Relaxed structures: Pd3TaTeSe7

A uniaxial stress strained Pd3TaTeSe7 along [001]. Positive strain is tensile. Indices refer to the conventional cell of the ordered crystal (Pm). The atoms and the rest of the lattice relaxed, so that the only stress is the imposed one.

Pd3TaTeSe7 (Pm), -2.4% uniaxial strain along [001], relaxed in r2SCAN+D3(BJ) (doubtful):
{"group": "Pm", "cell": {"a": 5.619, "b": 3.681, "c": 12.58, "beta": 91.99}, "sites": [["Pd", "1a", 0.0144, 0, 0.0003], ["Pd", "1b", 0.0058, 0.5, 0.7306], ["Pd", "1b", 0.9889, 0.5, 0.2525], ["Se", "1a", 0.2319, 0, 0.175], ["Se", "1a", 0.2801, 0, 0.6679], ["Se", "1a", 0.7529, 0, 0.3332], ["Se", "1a", 0.7898, 0, 0.8278], ["Se", "1b", 0.2279, 0.5, 0.4265], ["Se", "1b", 0.6851, 0.5, 0.5724], ["Se", "1b", 0.7518, 0.5, 0.074], ["Ta", "1a", 0.9771, 0, 0.5232], ["Te", "1b", 0.2943, 0.5, 0.9167]]}

Pd3TaTeSe7 (Pm), -2.4% uniaxial strain along [001], relaxed in rVV10:
{"group": "Pm", "cell": {"a": 5.662, "b": 3.769, "c": 12.771, "beta": 91.43}, "sites": [["Pd", "1a", 0.0142, 0, 0.0003], ["Pd", "1b", 0.0016, 0.5, 0.7292], ["Pd", "1b", 0.9916, 0.5, 0.2527], ["Se", "1a", 0.239, 0, 0.1742], ["Se", "1a", 0.2819, 0, 0.6679], ["Se", "1a", 0.7522, 0, 0.3342], ["Se", "1a", 0.7828, 0, 0.8286], ["Se", "1b", 0.2309, 0.5, 0.4269], ["Se", "1b", 0.6816, 0.5, 0.571], ["Se", "1b", 0.7487, 0.5, 0.0752], ["Ta", "1a", 0.9777, 0, 0.5245], ["Te", "1b", 0.298, 0.5, 0.9154]]}

Pd3TaTeSe7 (Pm), -2.4% uniaxial strain along [001], relaxed in HSE06+D3(BJ):
{"group": "Pm", "cell": {"a": 5.34, "b": 3.628, "c": 12.437, "beta": 90.89}, "sites": [["Pd", "1a", 0.0269, 0, 0.9988], ["Pd", "1b", 0.9861, 0.5, 0.2546], ["Pd", "1b", 0.9924, 0.5, 0.7218], ["Se", "1a", 0.2387, 0, 0.1752], ["Se", "1a", 0.2837, 0, 0.6727], ["Se", "1a", 0.7435, 0, 0.3361], ["Se", "1a", 0.7954, 0, 0.8264], ["Se", "1b", 0.2383, 0.5, 0.4278], ["Se", "1b", 0.6541, 0.5, 0.5669], ["Se", "1b", 0.7347, 0.5, 0.0686], ["Ta", "1a", 0.9698, 0, 0.527], ["Te", "1b", 0.3362, 0.5, 0.9242]]}

Pd3TaTeSe7 (Pm), -1.2% uniaxial strain along [001], relaxed in r2SCAN+D3(BJ) (doubtful):
{"group": "Pm", "cell": {"a": 5.581, "b": 3.664, "c": 12.734, "beta": 92.99}, "sites": [["Pd", "1a", 0.0187, 0, 0], ["Pd", "1b", 0.0086, 0.5, 0.7291], ["Pd", "1b", 0.9829, 0.5, 0.2532], ["Se", "1a", 0.2264, 0, 0.1769], ["Se", "1a", 0.282, 0, 0.6687], ["Se", "1a", 0.7486, 0, 0.3334], ["Se", "1a", 0.7991, 0, 0.8259], ["Se", "1b", 0.2243, 0.5, 0.4275], ["Se", "1b", 0.6799, 0.5, 0.57], ["Se", "1b", 0.7487, 0.5, 0.0703], ["Ta", "1a", 0.9744, 0, 0.5238], ["Te", "1b", 0.3064, 0.5, 0.9213]]}

Pd3TaTeSe7 (Pm), -1.2% uniaxial strain along [001], relaxed in rVV10:
{"group": "Pm", "cell": {"a": 5.639, "b": 3.752, "c": 12.927, "beta": 92.24}, "sites": [["Pd", "1a", 0.0166, 0, 0.0001], ["Pd", "1b", 0.0034, 0.5, 0.7288], ["Pd", "1b", 0.988, 0.5, 0.2531], ["Se", "1a", 0.2353, 0, 0.1754], ["Se", "1a", 0.2828, 0, 0.6681], ["Se", "1a", 0.7495, 0, 0.3341], ["Se", "1a", 0.7881, 0, 0.8276], ["Se", "1b", 0.2282, 0.5, 0.4275], ["Se", "1b", 0.6797, 0.5, 0.5698], ["Se", "1b", 0.7481, 0.5, 0.0732], ["Ta", "1a", 0.9767, 0, 0.5245], ["Te", "1b", 0.3036, 0.5, 0.9178]]}

Pd3TaTeSe7 (Pm), -1.2% uniaxial strain along [001], relaxed in HSE06+D3(BJ):
{"group": "Pm", "cell": {"a": 5.331, "b": 3.61, "c": 12.589, "beta": 91.49}, "sites": [["Pd", "1a", 0.0291, 0, 0.9987], ["Pd", "1b", 0.9837, 0.5, 0.2553], ["Pd", "1b", 0.9917, 0.5, 0.7207], ["Se", "1a", 0.2352, 0, 0.1757], ["Se", "1a", 0.284, 0, 0.6725], ["Se", "1a", 0.7425, 0, 0.3366], ["Se", "1a", 0.8, 0, 0.8258], ["Se", "1b", 0.2362, 0.5, 0.4281], ["Se", "1b", 0.6532, 0.5, 0.566], ["Se", "1b", 0.7351, 0.5, 0.0675], ["Ta", "1a", 0.9695, 0, 0.5269], ["Te", "1b", 0.3401, 0.5, 0.9262]]}

Pd3TaTeSe7 (Pm), +1.2% uniaxial strain along [001], relaxed in r2SCAN+D3(BJ) (doubtful):
{"group": "Pm", "cell": {"a": 5.553, "b": 3.633, "c": 13.045, "beta": 94.08}, "sites": [["Pd", "1a", 0.032, 0, 0.9996], ["Pd", "1b", 0.0038, 0.5, 0.7212], ["Pd", "1b", 0.972, 0.5, 0.256], ["Se", "1a", 0.2139, 0, 0.1799], ["Se", "1a", 0.281, 0, 0.6689], ["Se", "1a", 0.742, 0, 0.335], ["Se", "1a", 0.8215, 0, 0.823], ["Se", "1b", 0.216, 0.5, 0.429], ["Se", "1b", 0.6682, 0.5, 0.5655], ["Se", "1b", 0.746, 0.5, 0.0642], ["Ta", "1a", 0.9678, 0, 0.5252], ["Te", "1b", 0.3359, 0.5, 0.9325]]}

Pd3TaTeSe7 (Pm), +1.2% uniaxial strain along [001], relaxed in rVV10:
{"group": "Pm", "cell": {"a": 5.625, "b": 3.715, "c": 13.241, "beta": 93.67}, "sites": [["Pd", "1a", 0.0286, 0, 0.9994], ["Pd", "1b", 0.003, 0.5, 0.7232], ["Pd", "1b", 0.9762, 0.5, 0.2553], ["Se", "1a", 0.2218, 0, 0.1791], ["Se", "1a", 0.2825, 0, 0.6688], ["Se", "1a", 0.7423, 0, 0.335], ["Se", "1a", 0.8095, 0, 0.8241], ["Se", "1b", 0.2189, 0.5, 0.4295], ["Se", "1b", 0.6699, 0.5, 0.5658], ["Se", "1b", 0.748, 0.5, 0.0664], ["Ta", "1a", 0.9703, 0, 0.5258], ["Te", "1b", 0.329, 0.5, 0.9275]]}

Pd3TaTeSe7 (Pm), +1.2% uniaxial strain along [001], relaxed in HSE06+D3(BJ):
{"group": "Pm", "cell": {"a": 5.315, "b": 3.579, "c": 12.893, "beta": 92.58}, "sites": [["Pd", "1a", 0.0301, 0, 0.9987], ["Pd", "1b", 0.9816, 0.5, 0.256], ["Pd", "1b", 0.9915, 0.5, 0.72], ["Se", "1a", 0.2296, 0, 0.1757], ["Se", "1a", 0.2849, 0, 0.6719], ["Se", "1a", 0.7431, 0, 0.3375], ["Se", "1a", 0.8067, 0, 0.8249], ["Se", "1b", 0.2331, 0.5, 0.4287], ["Se", "1b", 0.6522, 0.5, 0.5649], ["Se", "1b", 0.7347, 0.5, 0.0663], ["Ta", "1a", 0.9695, 0, 0.5269], ["Te", "1b", 0.3431, 0.5, 0.9286]]}

Pd3TaTeSe7 (Pm), +2.4% uniaxial strain along [001], relaxed in r2SCAN+D3(BJ) (doubtful):
{"group": "Pm", "cell": {"a": 5.533, "b": 3.62, "c": 13.2, "beta": 94.3}, "sites": [["Pd", "1a", 0.0327, 0, 0.9997], ["Pd", "1b", 0.0016, 0.5, 0.7204], ["Pd", "1b", 0.9723, 0.5, 0.2565], ["Se", "1a", 0.2123, 0, 0.1795], ["Se", "1a", 0.2802, 0, 0.6685], ["Se", "1a", 0.743, 0, 0.3356], ["Se", "1a", 0.8241, 0, 0.823], ["Se", "1b", 0.216, 0.5, 0.4293], ["Se", "1b", 0.6668, 0.5, 0.5649], ["Se", "1b", 0.7445, 0.5, 0.0639], ["Ta", "1a", 0.9678, 0, 0.5251], ["Te", "1b", 0.3388, 0.5, 0.9338]]}

Pd3TaTeSe7 (Pm), +2.4% uniaxial strain along [001], relaxed in rVV10:
{"group": "Pm", "cell": {"a": 5.61, "b": 3.701, "c": 13.398, "beta": 94.0}, "sites": [["Pd", "1a", 0.0307, 0, 0.9995], ["Pd", "1b", 0.0011, 0.5, 0.722], ["Pd", "1b", 0.9749, 0.5, 0.2559], ["Se", "1a", 0.219, 0, 0.1792], ["Se", "1a", 0.2817, 0, 0.6685], ["Se", "1a", 0.7418, 0, 0.3354], ["Se", "1a", 0.8139, 0, 0.8237], ["Se", "1b", 0.2177, 0.5, 0.4298], ["Se", "1b", 0.668, 0.5, 0.5649], ["Se", "1b", 0.7472, 0.5, 0.0655], ["Ta", "1a", 0.9697, 0, 0.5258], ["Te", "1b", 0.3343, 0.5, 0.9297]]}

Pd3TaTeSe7 (Pm), +2.4% uniaxial strain along [001], relaxed in HSE06+D3(BJ):
{"group": "Pm", "cell": {"a": 5.303, "b": 3.566, "c": 13.045, "beta": 92.99}, "sites": [["Pd", "1a", 0.0297, 0, 0.9988], ["Pd", "1b", 0.9816, 0.5, 0.2563], ["Pd", "1b", 0.9912, 0.5, 0.72], ["Se", "1a", 0.2274, 0, 0.1753], ["Se", "1a", 0.2849, 0, 0.6715], ["Se", "1a", 0.7446, 0, 0.3379], ["Se", "1a", 0.8087, 0, 0.8247], ["Se", "1b", 0.2327, 0.5, 0.4291], ["Se", "1b", 0.652, 0.5, 0.5644], ["Se", "1b", 0.7336, 0.5, 0.0658], ["Ta", "1a", 0.9699, 0, 0.5267], ["Te", "1b", 0.3437, 0.5, 0.9295]]}

Pd3TaTeSe7 (Pm), +2.4% uniaxial strain along [001], other dimensions held, relaxed in r2SCAN+D3(BJ) (doubtful):
{"group": "Pm", "cell": {"a": 5.573, "b": 3.645, "c": 13.199, "beta": 93.86}, "sites": [["Pd", "1a", 0.035, 0, 0.9997], ["Pd", "1b", 0.0007, 0.5, 0.7193], ["Pd", "1b", 0.971, 0.5, 0.2569], ["Se", "1a", 0.2082, 0, 0.1797], ["Se", "1a", 0.2767, 0, 0.6676], ["Se", "1a", 0.7444, 0, 0.336], ["Se", "1a", 0.8291, 0, 0.823], ["Se", "1b", 0.2125, 0.5, 0.429], ["Se", "1b", 0.6675, 0.5, 0.5647], ["Se", "1b", 0.747, 0.5, 0.063], ["Ta", "1a", 0.9663, 0, 0.5254], ["Te", "1b", 0.3417, 0.5, 0.9356]]}

Pd3TaTeSe7 (Pm), +2.4% uniaxial strain along [001], other dimensions held, relaxed in rVV10:
{"group": "Pm", "cell": {"a": 5.626, "b": 3.734, "c": 13.398, "beta": 93.13}, "sites": [["Pd", "1a", 0.0325, 0, 0.9994], ["Pd", "1b", 0.975, 0.5, 0.2563], ["Pd", "1b", 0.9982, 0.5, 0.7208], ["Se", "1a", 0.2159, 0, 0.1787], ["Se", "1a", 0.2776, 0, 0.6677], ["Se", "1a", 0.7444, 0, 0.3364], ["Se", "1a", 0.817, 0, 0.8241], ["Se", "1b", 0.2167, 0.5, 0.4295], ["Se", "1b", 0.6678, 0.5, 0.565], ["Se", "1b", 0.7487, 0.5, 0.065], ["Ta", "1a", 0.9687, 0, 0.5261], ["Te", "1b", 0.3375, 0.5, 0.9311]]}

Pd3TaTeSe7 (Pm), +2.4% uniaxial strain along [001], other dimensions held, relaxed in HSE06+D3(BJ):
{"group": "Pm", "cell": {"a": 5.323, "b": 3.594, "c": 13.047, "beta": 92.15}, "sites": [["Pd", "1a", 0.0303, 0, 0.9985], ["Pd", "1b", 0.983, 0.5, 0.2567], ["Pd", "1b", 0.9883, 0.5, 0.7193], ["Se", "1a", 0.2246, 0, 0.1745], ["Se", "1a", 0.2808, 0, 0.671], ["Se", "1a", 0.7483, 0, 0.3388], ["Se", "1a", 0.8104, 0, 0.8251], ["Se", "1b", 0.2326, 0.5, 0.4291], ["Se", "1b", 0.6524, 0.5, 0.5645], ["Se", "1b", 0.734, 0.5, 0.0651], ["Ta", "1a", 0.9696, 0, 0.5271], ["Te", "1b", 0.3456, 0.5, 0.9303]]}
